Crystal record: La4Y2Ge3Se3 (C2/m)

This crystal was built from Y2CSe (R-3m) by replacing 66.7% of the Y by La in an ordered pattern, then replacing C by Ge.

Method
We optimised the atoms and lattice with plane-wave r2SCAN, keeping the symmetry. For comparison we relaxed it with the hybrid HSE06, PBEsol and the machine-learned potential PET-OMat-S.

Computing times, on virtual CPUs of a shared AMD EPYC server
Method | k-points | One run
r2SCAN | 6×6×5 | 1.8 min on 2 CPUs
PBEsol | 6×6×5 | 2 min on 1 CPU
r2SCAN+SOC | 6×6×5 | 2.1 min on 6 CPUs
HISS | 3×3×3 | 85 s on 2 CPUs
HSE06 | 6×6×5 | 83 s on 12 CPUs
PET-OMat-S | n/a | under 1 s on 1 CPU
One run is the wall time to compute the 12-atom cell from scratch, at fixed geometry with those k-points, plus any analysis of its bands, orbitals and charges, which differs between methods.

HSE06 tends to make a metal's bands too wide and its moments too large, so a GGA is often nearer to measurement. The density of states is a broadened average over interpolated bands, and can be 20% or more from the value at the Fermi level itself.

Structure
data_La4Y2Ge3Se3
_symmetry_space_group_name_H-M 'C2/m'
_symmetry_Int_Tables_number 12
_cell_length_a 7.483
_cell_length_b 12.928
_cell_length_c 7.511
_cell_angle_alpha 90
_cell_angle_beta 109.68
_cell_angle_gamma 90
loop_
_atom_site_label
_atom_site_fract_x
_atom_site_fract_y
_atom_site_fract_z
Ge1 0 0.3387 0
Ge2 0 0 0
Se1 0 0.1564 0.5
Se2 0 0.5 0.5
La1 0.2472 0.1676 0.2405
Y1 0.7463 0 0.2305

Stability
At 0 K, PET-OMat-S finds no imaginary vibration at the zone centre.

Properties
Property | Method and value
Formation energy (eV/atom) | r2SCAN gives −1.648, HSE06 gives −1.610, PBEsol gives −1.430, PET-OMat-S gives −1.424
Volume per atom (Å³) | r2SCAN gives 28.51, HSE06 gives 28.32, PBEsol gives 27.10, PET-OMat-S gives 28.34
Bulk modulus (GPa) | PET-OMat-S gives 60
Density of states within 0.4 eV of E_F (states/eV per atom) | r2SCAN gives 0.32, HSE06 gives 0.22, PBEsol gives 0.40

It has no band gap in r2SCAN, and the states at the Fermi level are mainly Ge p and La d. It has none in HSE06 either.